Crystal record: InSbSe3 (R3m)

The starting structure is that of Sb2Te3 (R-3m), with Te replaced by Se and half of the Sb replaced by In in one ordered arrangement.

Quantum ESPRESSO relaxed the cell in PBE+D3(BJ), with SPMS 1.0 norm-conserving PBE pseudopotentials, cutoffs of 70 Ry for the orbitals and 280 Ry for the density, and Gaussian smearing of 0.02 eV. That geometry also served for all-electron LDA (VWN) (FLEUR). A copy was also relaxed with the machine-learned potential PET-OMAD-S+D3(BJ) and vdW-DF-cx (VASP).

Computing times, on virtual CPUs of a shared server
Method | k-points | One run
PBE+D3(BJ) (Quantum ESPRESSO) | 8×8×8 | 9.2 min on 8 CPUs
vdW-DF-cx (VASP) | 8×8×8 | not given
LDA (VWN) (FLEUR) | 8×8×8 | not given
MS2 (GPAW) | 8×8×8 | not given
PET-OMAD-S+D3(BJ) | n/a | under 1 s on 1 CPU
One run is the wall time to compute the 5-atom cell from scratch, at fixed geometry with those k-points, plus any analysis of its bands, orbitals and charges, which differs between methods.

Property | PBE+D3(BJ) | PET-OMAD-S+D3(BJ) | vdW-DF-cx | LDA (VWN)
Band gap (eV) | 0.35 | n/a | 0.35 | 0.31
Formation energy (eV/atom) | −0.391 | −0.375 | −0.387 | n/a
Volume per atom (Å³) | 25.69 | 24.08 | 25.81 | n/a
Bulk modulus (GPa) | n/a | 49 | n/a | n/a
Harmonic-mean electron mass (m_e) | n/a | n/a | 0.201 | 0.218
Harmonic-mean hole mass (m_e) | n/a | n/a | 0.37 | 0.35

In PBE+D3(BJ) the gap is indirect; the valence edge is mainly Se p; the conduction edge is mainly Sb p and Se p.

At 0 K, PET-OMAD-S+D3(BJ) finds no imaginary vibration at the zone centre.

The crystal is trigonal, R3m (No. 160, hexagonal axes), with a = 4.013 Å, c = 27.622 Å. Its sites are Se 3a (0, 0, 0.7877), 3a (0, 0, 0.2171), 3a (0, 0, 0.9969); In 3a (0, 0, 0.5995); Sb 3a (0, 0, 0.3987). In has 6 Se at 2.68 to 2.91 Å; Sb has 6 Se at 2.78 to 2.99 Å.